Relaxed structures: ScZrF6

In ScZrF6, every Sc atom was replaced by Y or Lu. Each began in the structure of ScZrF6, and the atoms and the lattice relaxed within its symmetry.

ScZrF6 (Fm-3m), relaxed in LDA (GPAW):
{"group": "Fm-3m", "cell": {"a": 8.098}, "sites": [["F", "24e", 0, 0, 0.2491], ["Sc", "4a", 0, 0, 0], ["Zr", "4b", 0, 0, 0.5]]}

ScZrF6 (Fm-3m), relaxed in MS0 (VASP):
{"group": "Fm-3m", "cell": {"a": 8.268}, "sites": [["F", "24e", 0, 0, 0.2489], ["Sc", "4a", 0, 0, 0], ["Zr", "4b", 0, 0, 0.5]]}

ScZrF6 (Fm-3m), relaxed in HSE06 (our DFT code):
{"group": "Fm-3m", "cell": {"a": 8.243}, "sites": [["F", "24e", 0, 0, 0.2486], ["Sc", "4a", 0, 0, 0], ["Zr", "4b", 0, 0, 0.5]]}

YZrF6 (Fm-3m), relaxed in PBEsol (our DFT code):
{"group": "Fm-3m", "cell": {"a": 8.529}, "sites": [["F", "24e", 0, 0, 0.2554], ["Y", "4a", 0, 0, 0], ["Zr", "4b", 0, 0, 0.5]]}

YZrF6 (Fm-3m), relaxed in LDA (GPAW):
{"group": "Fm-3m", "cell": {"a": 8.396}, "sites": [["F", "24e", 0, 0, 0.2558], ["Y", "4a", 0, 0, 0], ["Zr", "4b", 0, 0, 0.5]]}

YZrF6 (Fm-3m), relaxed in MS0 (VASP):
{"group": "Fm-3m", "cell": {"a": 8.565}, "sites": [["F", "24e", 0, 0, 0.255], ["Y", "4a", 0, 0, 0], ["Zr", "4b", 0, 0, 0.5]]}

YZrF6 (Fm-3m), relaxed in HSE06 (our DFT code):
{"group": "Fm-3m", "cell": {"a": 8.561}, "sites": [["F", "24e", 0, 0, 0.2555], ["Y", "4a", 0, 0, 0], ["Zr", "4b", 0, 0, 0.5]]}

LuZrF6 (Fm-3m), relaxed in PBEsol (our DFT code):
{"group": "Fm-3m", "cell": {"a": 8.452}, "sites": [["F", "24e", 0, 0, 0.2524], ["Lu", "4a", 0, 0, 0], ["Zr", "4b", 0, 0, 0.5]]}

LuZrF6 (Fm-3m), relaxed in LDA (GPAW):
{"group": "Fm-3m", "cell": {"a": 8.336}, "sites": [["F", "24e", 0, 0, 0.2535], ["Lu", "4a", 0, 0, 0], ["Zr", "4b", 0, 0, 0.5]]}

LuZrF6 (Fm-3m), relaxed in MS0 (VASP):
{"group": "Fm-3m", "cell": {"a": 8.479}, "sites": [["F", "24e", 0, 0, 0.252], ["Lu", "4a", 0, 0, 0], ["Zr", "4b", 0, 0, 0.5]]}

LuZrF6 (Fm-3m), relaxed in HSE06 (our DFT code):
{"group": "Fm-3m", "cell": {"a": 8.492}, "sites": [["F", "24e", 0, 0, 0.2528], ["Lu", "4a", 0, 0, 0], ["Zr", "4b", 0, 0, 0.5]]}

YZrF6 (Fm-3m), held on the lattice of ScZrF6, relaxed in r2SCAN (our DFT code):
{"group": "Fm-3m", "cell": {"a": 8.247}, "sites": [["F", "24e", 0, 0, 0.2548], ["Y", "4a", 0, 0, 0], ["Zr", "4b", 0, 0, 0.5]]}

YZrF6 (Fm-3m), held on the lattice of ScZrF6, relaxed in PBEsol (our DFT code):
{"group": "Fm-3m", "cell": {"a": 8.218}, "sites": [["F", "24e", 0, 0, 0.2548], ["Y", "4a", 0, 0, 0], ["Zr", "4b", 0, 0, 0.5]]}

YZrF6 (Fm-3m), held on the lattice of ScZrF6, relaxed in LDA (GPAW):
{"group": "Fm-3m", "cell": {"a": 8.098}, "sites": [["F", "24e", 0, 0, 0.2553], ["Y", "4a", 0, 0, 0], ["Zr", "4b", 0, 0, 0.5]]}

YZrF6 (Fm-3m), held on the lattice of ScZrF6, relaxed in MS0 (VASP):
{"group": "Fm-3m", "cell": {"a": 8.268}, "sites": [["F", "24e", 0, 0, 0.2545], ["Y", "4a", 0, 0, 0], ["Zr", "4b", 0, 0, 0.5]]}

YZrF6 (Fm-3m), held on the lattice of ScZrF6, relaxed in HSE06 (our DFT code):
{"group": "Fm-3m", "cell": {"a": 8.243}, "sites": [["F", "24e", 0, 0, 0.255], ["Y", "4a", 0, 0, 0], ["Zr", "4b", 0, 0, 0.5]]}
